Computed properties of CsRbInBiI6 (R3)

This crystal was built from K2InBiI6 (R3) by replacing K by Cs, then replacing 50% of the Cs by Rb in an ordered pattern.

How was it computed?
PBEsol: plane-wave DFT (our DFT code), gave the structure
HSE06: hybrid DFT (VASP), relaxed for itself
MACE-MPA-0: machine-learned potential, relaxed for itself

Computing times, on virtual CPUs of a shared AMD EPYC server
Method | k-points | One run
PBEsol (our DFT code) | 4×4×4 | 64 s on 1 CPU
r2SCAN (GPAW) | 4×4×4 | not given
mTASK (VASP) | 4×4×4 | not given
r2SCAN0 (our DFT code) | 2×2×2 | 60 s on 2 CPUs
HSE06 (VASP) | 2×2×2 | not given
MACE-MPA-0 | n/a | under 1 s on 1 CPU
One run is the wall time to compute the 10-atom cell from scratch, at fixed geometry with those k-points, plus any analysis of its bands, orbitals and charges, which differs between methods. Semilocal runs correct the energies, forces and stresses of r2SCAN0 (our DFT code) and HSE06 (VASP) for a coarse k-mesh, and a single run's time leaves them out.

Spin-orbit coupling is left out of the properties listed below, though the crystal holds Bi and I. The formation energy's elemental references include the I2 molecule. The HSE06 k-mesh is coarse, which can put its gap about 0.05 eV off.

Where are the atoms?
data_CsRbInBiI6
_symmetry_space_group_name_H-M 'R3'
_symmetry_Int_Tables_number 146
_cell_length_a 8.696
_cell_length_b 8.696
_cell_length_c 21.501
_cell_angle_alpha 90
_cell_angle_beta 90
_cell_angle_gamma 120
loop_
_atom_site_label
_atom_site_fract_x
_atom_site_fract_y
_atom_site_fract_z
Rb1 0 0 0.9843
Cs1 0 0 0.4689
In1 0 0 0.2037
I1 0.3373 0.1096 0.1137
I2 0.253 0.3481 0.2828
Bi1 0 0 0.7

What does the calculation predict?
Property | Method and value
Band gap (eV) | PBEsol gives 0.61, HSE06 gives 1.51
Formation energy (eV/atom) | PBEsol gives −1.075, HSE06 gives −1.068, MACE-MPA-0 gives −1.075
Volume per atom (Å³) | PBEsol gives 46.93, HSE06 gives 50.25, MACE-MPA-0 gives 51.55
Bulk modulus (GPa) | PBEsol gives 13, MACE-MPA-0 gives 12
Harmonic-mean electron mass (m_e) | PBEsol gives 0.181, HSE06 gives 0.261

In PBEsol the gap is direct; the valence edge is mainly I p and In s. r2SCAN0 typically makes a semiconductor's gap 0.7 eV too wide. The hybrid r2SCAN0 in our DFT code disagrees on the band gap, giving 2.09 eV.

What is known of its stability?
At 0 K, PBEsol finds a vibration that is very soft or unstable.